Relaxed structures: Ni5S8

Biaxial strain was applied to Ni5S8 in the (001) plane. Positive strain is tensile. The atoms and the rest of the lattice relaxed, so that the only stress is the imposed one.

Ni5S8 (C2/m), -2% biaxial strain in the (001) plane, relaxed in PBE (VASP):
{"group": "C2/m", "cell": {"a": 9.921, "b": 6.644, "c": 7.711, "beta": 129.34}, "sites": [["Ni", "2a", 0, 0, 0], ["Ni", "4h", 0, 0.261, 0.5], ["Ni", "4i", 0.2331, 0.5, 0.9918], ["S", "4i", 0.0212, 0, 0.325], ["S", "4i", 0.0393, 0.5, 0.3303], ["S", "8j", 0.2127, 0.2463, 0.1694]]}

Ni5S8 (C2/m), -1% biaxial strain in the (001) plane, relaxed in PBE (VASP):
{"group": "C2/m", "cell": {"a": 10.023, "b": 6.712, "c": 7.689, "beta": 129.6}, "sites": [["Ni", "2a", 0, 0, 0], ["Ni", "4h", 0, 0.2608, 0.5], ["Ni", "4i", 0.2337, 0.5, 0.9923], ["S", "4i", 0.0196, 0, 0.3242], ["S", "4i", 0.0373, 0.5, 0.3306], ["S", "8j", 0.213, 0.2454, 0.1685]]}

Ni5S8 (C2/m), +1% biaxial strain in the (001) plane, relaxed in PBE (VASP):
{"group": "C2/m", "cell": {"a": 10.225, "b": 6.847, "c": 7.653, "beta": 130.18}, "sites": [["Ni", "2a", 0, 0, 0], ["Ni", "4h", 0, 0.2607, 0.5], ["Ni", "4i", 0.2348, 0.5, 0.9933], ["S", "4i", 0.0172, 0, 0.3233], ["S", "4i", 0.0339, 0.5, 0.3314], ["S", "8j", 0.2138, 0.2436, 0.1669]]}

Ni5S8 (C2/m), +2% biaxial strain in the (001) plane, relaxed in PBE (VASP):
{"group": "C2/m", "cell": {"a": 10.326, "b": 6.915, "c": 7.637, "beta": 130.46}, "sites": [["Ni", "2a", 0, 0, 0], ["Ni", "4h", 0, 0.2607, 0.5], ["Ni", "4i", 0.2354, 0.5, 0.9939], ["S", "4i", 0.0161, 0, 0.3227], ["S", "4i", 0.0323, 0.5, 0.3317], ["S", "8j", 0.2144, 0.2427, 0.1663]]}

Ni5S8 (C2/m), +2% biaxial strain in the (001) plane, other dimensions held, relaxed in PBE (VASP):
{"group": "C2/m", "cell": {"a": 10.326, "b": 6.915, "c": 7.732, "beta": 130.43}, "sites": [["Ni", "2a", 0, 0, 0], ["Ni", "4h", 0, 0.2603, 0.5], ["Ni", "4i", 0.235, 0.5, 0.9934], ["S", "4i", 0.0151, 0, 0.3223], ["S", "4i", 0.0313, 0.5, 0.3326], ["S", "8j", 0.2142, 0.242, 0.1646]]}
